Relaxed structures: Ca2ZnN2

In Ca2ZnN2, every Ca atom was replaced by Mg, Sr, Cd or Ba. Each began in the structure of Ca2ZnN2, and the atoms and the lattice relaxed within its symmetry.

Mg2ZnN2 (I4/mmm), relaxed in PBEsol (VASP):
{"group": "I4/mmm", "cell": {"a": 3.125, "c": 12.138}, "sites": [["Mg", "4e", 0, 0, 0.3281], ["N", "4e", 0, 0, 0.1507], ["Zn", "2a", 0, 0, 0]]}
